Relaxed structures: CsRbBr2F2

In CsRbBr2F2, one Rb atom in 5 was replaced by K or Ba. All runs used one cell of 30 atoms, in which the atoms and the lattice relaxed.

CsRbBr2F2 (I4mm), relaxed in HSE06 (our DFT code):
{"group": "I4mm", "cell": {"a": 4.221, "c": 20.118}, "sites": [["Br", "2a", 0, 0, 0.2692], ["Br", "2a", 0, 0, 0.3858], ["Cs", "2a", 0, 0, 0.0029], ["F", "2a", 0, 0, 0.1523], ["F", "2a", 0, 0, 0.5233], ["Rb", "2a", 0, 0, 0.6578]]}

CsRbBr2F2 (I4mm), relaxed in PBEsol (our DFT code):
{"group": "I4mm", "cell": {"a": 4.165, "c": 19.512}, "sites": [["Br", "2a", 0, 0, 0.2687], ["Br", "2a", 0, 0, 0.3913], ["Cs", "2a", 0, 0, 0.0003], ["F", "2a", 0, 0, 0.1488], ["F", "2a", 0, 0, 0.5214], ["Rb", "2a", 0, 0, 0.6607]]}

CsRbBr2F2 (I4mm), relaxed in r2SCAN+D3(BJ)-ATM (our DFT code):
{"group": "I4mm", "cell": {"a": 4.148, "c": 19.847}, "sites": [["Br", "2a", 0, 0, 0.2687], ["Br", "2a", 0, 0, 0.3887], ["Cs", "2a", 0, 0, 0.0018], ["F", "2a", 0, 0, 0.1499], ["F", "2a", 0, 0, 0.5228], ["Rb", "2a", 0, 0, 0.6595]]}

CsRbBr2F2 (I4mm), relaxed in WC (SIESTA):
{"group": "I4mm", "cell": {"a": 4.177, "c": 19.599}, "sites": [["Br", "2a", 0, 0, 0.2688], ["Br", "2a", 0, 0, 0.3925], ["Cs", "2a", 0, 0, 0.0005], ["F", "2a", 0, 0, 0.1481], ["F", "2a", 0, 0, 0.5206], ["Rb", "2a", 0, 0, 0.6608]]}

K substituting for Rb in CsRbBr2F2 (I4mm), 1 in 5, relaxed in HSE06 (our DFT code):
{"group": "I4", "cell": {"a": 9.396, "c": 20.145}, "sites": [["Br", "2a", 0, 0, 0.415], ["Br", "2a", 0, 0, 0.5316], ["Br", "8c", 0.0983, 0.2957, 0.0315], ["Br", "8c", 0.0993, 0.2999, 0.9149], ["Cs", "2a", 0, 0, 0.797], ["Cs", "8c", 0.1001, 0.2991, 0.297], ["F", "2a", 0, 0, 0.2736], ["F", "2a", 0, 0, 0.6467], ["F", "8c", 0.0967, 0.2902, 0.1474], ["F", "8c", 0.099, 0.3006, 0.7755], ["K", "2a", 0, 0, 0.147], ["Rb", "8c", 0.1025, 0.3016, 0.6418]]}

K substituting for Rb in CsRbBr2F2 (I4mm), 1 in 5, relaxed in PBEsol (our DFT code):
{"group": "I4", "cell": {"a": 9.279, "c": 19.51}, "sites": [["Br", "2a", 0, 0, 0.4088], ["Br", "2a", 0, 0, 0.5314], ["Br", "8c", 0.0984, 0.2957, 0.0317], ["Br", "8c", 0.0994, 0.2996, 0.9091], ["Cs", "2a", 0, 0, 0.7994], ["Cs", "8c", 0.1001, 0.2993, 0.2996], ["F", "2a", 0, 0, 0.2764], ["F", "2a", 0, 0, 0.6503], ["F", "8c", 0.0967, 0.2903, 0.151], ["F", "8c", 0.0993, 0.3006, 0.7777], ["K", "2a", 0, 0, 0.1447], ["Rb", "8c", 0.1019, 0.3014, 0.6389]]}

K substituting for Rb in CsRbBr2F2 (I4mm), 1 in 5, relaxed in r2SCAN (our DFT code):
{"group": "I4", "cell": {"a": 9.303, "c": 19.906}, "sites": [["Br", "2a", 0, 0, 0.4118], ["Br", "2a", 0, 0, 0.5316], ["Br", "8c", 0.0986, 0.2955, 0.0318], ["Br", "8c", 0.0994, 0.2997, 0.912], ["Cs", "2a", 0, 0, 0.798], ["Cs", "8c", 0.1001, 0.2989, 0.2981], ["F", "2a", 0, 0, 0.274], ["F", "2a", 0, 0, 0.6489], ["F", "8c", 0.0972, 0.2901, 0.1498], ["F", "8c", 0.099, 0.3006, 0.7764], ["K", "2a", 0, 0, 0.1451], ["Rb", "8c", 0.1009, 0.3017, 0.6404]]}

K substituting for Rb in CsRbBr2F2 (I4mm), 1 in 5, relaxed in r2SCAN+D3(BJ)-ATM (our DFT code):
{"group": "I4", "cell": {"a": 9.234, "c": 19.851}, "sites": [["Br", "2a", 0, 0, 0.4117], ["Br", "2a", 0, 0, 0.5316], ["Br", "8c", 0.0987, 0.2954, 0.032], ["Br", "8c", 0.0994, 0.2997, 0.912], ["Cs", "2a", 0, 0, 0.7982], ["Cs", "8c", 0.1002, 0.2989, 0.2982], ["F", "2a", 0, 0, 0.2738], ["F", "2a", 0, 0, 0.6491], ["F", "8c", 0.0974, 0.2901, 0.15], ["F", "8c", 0.0989, 0.3006, 0.7763], ["K", "2a", 0, 0, 0.1447], ["Rb", "8c", 0.1003, 0.3019, 0.6402]]}

K substituting for Rb in CsRbBr2F2 (I4mm), 1 in 5, relaxed in WC (SIESTA):
{"group": "I4", "cell": {"a": 9.306, "c": 19.589}, "sites": [["Br", "2a", 0, 0, 0.4074], ["Br", "2a", 0, 0, 0.531], ["Br", "8c", 0.0984, 0.2959, 0.0315], ["Br", "8c", 0.0995, 0.2995, 0.9079], ["Cs", "2a", 0, 0, 0.7992], ["Cs", "8c", 0.1001, 0.2995, 0.2995], ["F", "2a", 0, 0, 0.2774], ["F", "2a", 0, 0, 0.651], ["F", "8c", 0.0969, 0.2913, 0.1519], ["F", "8c", 0.0995, 0.3005, 0.7788], ["K", "2a", 0, 0, 0.1445], ["Rb", "8c", 0.1018, 0.3013, 0.6387]]}

Ba substituting for Rb in CsRbBr2F2 (I4mm), 1 in 5, spin-polarized, relaxed in HSE06 (our DFT code):
{"group": "I4", "cell": {"a": 9.367, "c": 20.63}, "sites": [["Ba", "2a", 0, 0, 0.5313], ["Br", "2a", 0, 0, 0.8044], ["Br", "2a", 0, 0, 0.9395], ["Br", "8c", 0.0954, 0.2969, 0.4236], ["Br", "8c", 0.0955, 0.3066, 0.3107], ["Cs", "2a", 0, 0, 0.2102], ["Cs", "8c", 0.101, 0.2907, 0.6968], ["F", "2a", 0, 0, 0.0783], ["F", "2a", 0, 0, 0.6473], ["F", "8c", 0.093, 0.2671, 0.5464], ["F", "8c", 0.0948, 0.3073, 0.1836], ["Rb", "8c", 0.0937, 0.2851, 0.0471]]}

Ba substituting for Rb in CsRbBr2F2 (I4mm), 1 in 5, spin-polarized, relaxed in PBEsol (our DFT code):
{"group": "I4", "cell": {"a": 9.226, "c": 20.041}, "sites": [["Ba", "2a", 0, 0, 0.1274], ["Br", "2a", 0, 0, 0.4035], ["Br", "2a", 0, 0, 0.5425], ["Br", "8c", 0.0947, 0.3077, 0.907], ["Br", "8c", 0.0951, 0.2974, 0.0258], ["Cs", "2a", 0, 0, 0.8124], ["Cs", "8c", 0.1014, 0.2881, 0.2985], ["F", "2a", 0, 0, 0.2463], ["F", "2a", 0, 0, 0.6784], ["F", "8c", 0.0927, 0.2693, 0.1487], ["F", "8c", 0.0934, 0.3077, 0.7844], ["Rb", "8c", 0.0927, 0.2879, 0.6439]]}

Ba substituting for Rb in CsRbBr2F2 (I4mm), 1 in 5, spin-polarized, relaxed in r2SCAN (our DFT code):
{"group": "I4", "cell": {"a": 9.26, "c": 20.44}, "sites": [["Ba", "2a", 0, 0, 0.5281], ["Br", "2a", 0, 0, 0.804], ["Br", "2a", 0, 0, 0.9415], ["Br", "8c", 0.0955, 0.3078, 0.3092], ["Br", "8c", 0.0958, 0.299, 0.4251], ["Cs", "2a", 0, 0, 0.2113], ["Cs", "8c", 0.1018, 0.2893, 0.6968], ["F", "2a", 0, 0, 0.0783], ["F", "2a", 0, 0, 0.6456], ["F", "8c", 0.0921, 0.2714, 0.548], ["F", "8c", 0.0936, 0.3069, 0.1838], ["Rb", "8c", 0.0904, 0.2886, 0.0458]]}

Ba substituting for Rb in CsRbBr2F2 (I4mm), 1 in 5, spin-polarized, relaxed in r2SCAN+D3(BJ)-ATM (our DFT code):
{"group": "I4", "cell": {"a": 9.187, "c": 20.384}, "sites": [["Ba", "2a", 0, 0, 0.1273], ["Br", "2a", 0, 0, 0.4042], ["Br", "2a", 0, 0, 0.5416], ["Br", "8c", 0.0956, 0.3082, 0.9093], ["Br", "8c", 0.0963, 0.2999, 0.0254], ["Cs", "2a", 0, 0, 0.8114], ["Cs", "8c", 0.1021, 0.2891, 0.2968], ["F", "2a", 0, 0, 0.245], ["F", "2a", 0, 0, 0.6783], ["F", "8c", 0.092, 0.2732, 0.1481], ["F", "8c", 0.0932, 0.3068, 0.7836], ["Rb", "8c", 0.089, 0.2897, 0.6457]]}

Ba substituting for Rb in CsRbBr2F2 (I4mm), 1 in 5, spin-polarized, relaxed in WC (SIESTA):
{"group": "I4", "cell": {"a": 9.253, "c": 20.107}, "sites": [["Ba", "2a", 0, 0, 0.1276], ["Br", "2a", 0, 0, 0.402], ["Br", "2a", 0, 0, 0.5418], ["Br", "8c", 0.0952, 0.3068, 0.9064], ["Br", "8c", 0.0952, 0.2972, 0.0265], ["Cs", "2a", 0, 0, 0.8118], ["Cs", "8c", 0.1007, 0.2887, 0.2984], ["F", "2a", 0, 0, 0.2475], ["F", "2a", 0, 0, 0.6775], ["F", "8c", 0.0922, 0.2702, 0.1494], ["F", "8c", 0.0941, 0.3066, 0.7847], ["Rb", "8c", 0.0934, 0.2876, 0.6433]]}
